Relaxed structures: MgCd2SeTe2

Films of MgCd2SeTe2 with (010) faces were cut to different thicknesses. Each has the bulk's composition, and bare surfaces. Indices refer to the conventional cell of the ordered crystal (Cm). The in-plane lattice was held at the bulk's, and all atoms relaxed.

The (010) surface of MgCd2SeTe2 (Cm), 4.5 Å film, relaxed in r2SCAN (VASP):
12
Lattice="13.523 -0.0111 0 -0.0125 6.353 0 0 0 15.2432" pbc="T T F"
Te 4.424 1.861 6.129
Te 9.072 1.791 6.154
Se 0.031 1.855 6.515
Cd 6.759 2.98 7.149
Mg 2.171 2.877 7.347
Cd 11.322 2.902 7.367
Mg 8.926 6.048 7.896
Cd 4.555 6.084 7.876
Cd -0.009 6.162 8.094
Se 6.787 5.026 8.728
Te 2.304 4.973 9.089
Te 11.179 5.032 9.114

The (010) surface of MgCd2SeTe2 (Cm), 4.5 Å film, relaxed in PBEsol (VASP):
12
Lattice="13.4354 0 0 -0.0072 6.3093 0 0 0 15.2432" pbc="T T F"
Te 4.412 1.843 6.135
Te 9.011 1.808 6.149
Se 0.022 1.832 6.487
Cd 6.717 2.972 7.164
Mg 2.158 2.849 7.368
Cd 11.252 2.892 7.363
Cd 4.531 6.047 7.88
Mg 8.872 6.004 7.875
Cd -0.005 6.127 8.079
Se 6.736 4.987 8.756
Te 2.29 4.962 9.094
Te 11.126 4.998 9.108

The (010) surface of MgCd2SeTe2 (Cm), 6.7 Å film, relaxed in r2SCAN (VASP):
18
Lattice="13.523 -0.0111 0 -0.0125 6.353 0 0 0 17.4865" pbc="T T F"
Te 4.492 1.617 6.239
Te 8.99 1.547 6.3
Se 0.049 1.631 6.409
Mg 2.155 2.893 6.873
Cd 11.345 2.835 6.951
Cd 6.757 3.038 6.982
Mg 8.889 0.15 8.743
Cd 0.045 0.348 8.743
Cd 4.566 0.282 8.743
Te 2.256 4.905 8.743
Se 6.753 5.006 8.743
Te 11.252 4.988 8.743
Cd 11.345 2.835 10.536
Cd 6.757 3.038 10.504
Mg 2.155 2.893 10.614
Se 0.049 1.631 11.078
Te 8.99 1.547 11.187
Te 4.492 1.617 11.247

The (010) surface of MgCd2SeTe2 (Cm), 6.7 Å film, relaxed in PBEsol (VASP):
18
Lattice="13.4354 0 0 -0.0072 6.3093 0 0 0 17.4865" pbc="T T F"
Te 4.48 1.592 6.252
Te 8.937 1.553 6.296
Se 0.035 1.597 6.407
Mg 2.143 2.865 6.904
Cd 11.273 2.825 6.981
Cd 6.717 3.014 7.013
Mg 8.831 0.18 8.743
Cd 4.536 0.292 8.743
Cd 0.04 0.365 8.743
Te 2.243 4.905 8.743
Se 6.702 4.981 8.743
Te 11.194 4.972 8.743
Cd 11.273 2.825 10.505
Cd 6.717 3.014 10.473
Mg 2.143 2.865 10.583
Se 0.035 1.597 11.08
Te 4.48 1.592 11.234
Te 8.937 1.553 11.19

The (010) surface of MgCd2SeTe2 (Cm), 9.0 Å film, relaxed in r2SCAN (VASP):
24
Lattice="13.523 -0.0111 0 -0.0125 6.353 0 0 0 19.7297" pbc="T T F"
Te 4.479 1.644 6.162
Te 9.005 1.573 6.186
Se 0.051 1.63 6.422
Mg 2.162 2.819 7.046
Cd 11.339 2.777 7.066
Cd 6.76 2.949 7.075
Cd 4.583 0.116 8.51
Mg 8.896 0.061 8.508
Cd 0.023 0.252 8.657
Se 6.779 4.938 8.787
Te 11.24 4.923 8.837
Te 2.243 4.852 8.884
Te 9.01 1.67 10.845
Se 0.023 1.767 10.943
Te 4.485 1.752 10.893
Cd 6.778 3.423 11.073
Mg 2.128 3.243 11.222
Cd 11.338 3.287 11.22
Cd 4.571 5.959 12.664
Mg 8.917 5.99 12.684
Cd -0.007 6.131 12.655
Se 6.806 4.801 13.308
Te 2.237 4.755 13.544
Te 11.234 4.815 13.568

The (010) surface of MgCd2SeTe2 (Cm), 9.0 Å film, relaxed in PBEsol (VASP):
24
Lattice="13.4354 0 0 -0.0072 6.3093 0 0 0 19.7297" pbc="T T F"
Te 4.467 1.619 6.186
Te 8.954 1.6 6.18
Se 0.038 1.603 6.43
Mg 2.153 2.773 7.12
Cd 11.269 2.772 7.107
Cd 6.72 2.925 7.113
Cd 4.556 0.114 8.52
Mg 8.835 0.083 8.489
Cd 0.014 0.251 8.658
Se 6.731 4.905 8.806
Te 2.232 4.845 8.914
Te 11.175 4.902 8.862
Te 8.954 1.69 10.815
Te 4.46 1.747 10.867
Se 0.017 1.75 10.924
Cd 6.728 3.406 11.072
Mg 2.114 3.237 11.241
Cd 11.27 3.269 11.21
Cd 4.547 5.927 12.622
Mg 8.867 5.927 12.61
Cd -0.002 6.079 12.616
Se 6.752 4.758 13.3
Te 11.181 4.774 13.544
Te 2.233 4.754 13.55

The (010) surface of MgCd2SeTe2 (Cm), 11.2 Å film, relaxed in r2SCAN (VASP):
30
Lattice="13.523 -0.0111 0 -0.0125 6.353 0 0 0 21.973" pbc="T T F"
Te 8.986 1.51 6.242
Te 4.504 1.587 6.182
Se 0.048 1.564 6.418
Mg 2.162 2.782 6.942
Cd 11.341 2.737 6.997
Cd 6.76 2.939 7.067
Cd 4.591 0.127 8.587
Mg 8.889 0.063 8.617
Cd 0.028 0.242 8.707
Te 2.25 4.842 8.737
Te 11.239 4.915 8.724
Se 6.776 4.929 8.774
Te 8.98 1.61 10.986
Se 0.036 1.711 10.986
Te 4.497 1.695 10.986
Mg 2.132 3.211 10.986
Cd 11.336 3.216 10.986
Cd 6.768 3.413 10.986
Te 2.25 4.842 13.236
Se 6.776 4.929 13.199
Te 11.239 4.915 13.249
Cd 0.028 0.242 13.266
Cd 4.591 0.127 13.386
Mg 8.889 0.063 13.356
Cd 6.76 2.939 14.906
Cd 11.341 2.737 14.976
Mg 2.162 2.782 15.031
Se 0.048 1.564 15.555
Te 8.986 1.51 15.731
Te 4.504 1.587 15.791

The (010) surface of MgCd2SeTe2 (Cm), 11.2 Å film, relaxed in PBEsol (VASP):
30
Lattice="13.4354 0 0 -0.0072 6.3093 0 0 0 21.973" pbc="T T F"
Te 4.495 1.561 6.213
Te 8.935 1.523 6.25
Se 0.035 1.529 6.433
Mg 2.152 2.743 7.004
Cd 11.272 2.727 7.04
Cd 6.721 2.915 7.11
Cd 4.567 0.136 8.611
Mg 8.83 0.083 8.621
Cd 0.019 0.248 8.723
Te 11.178 4.892 8.746
Te 2.242 4.839 8.755
Se 6.727 4.896 8.795
Te 8.924 1.619 10.986
Se 0.018 1.694 10.986
Te 4.476 1.686 10.986
Mg 2.114 3.199 10.986
Cd 11.258 3.207 10.986
Cd 6.724 3.392 10.986
Te 2.242 4.839 13.218
Se 6.727 4.896 13.178
Te 11.178 4.892 13.227
Cd 0.019 0.248 13.25
Cd 4.567 0.136 13.362
Mg 8.83 0.083 13.352
Cd 11.272 2.727 14.933
Cd 6.721 2.915 14.863
Mg 2.152 2.743 14.969
Se 0.035 1.529 15.54
Te 8.935 1.523 15.723
Te 4.495 1.561 15.76
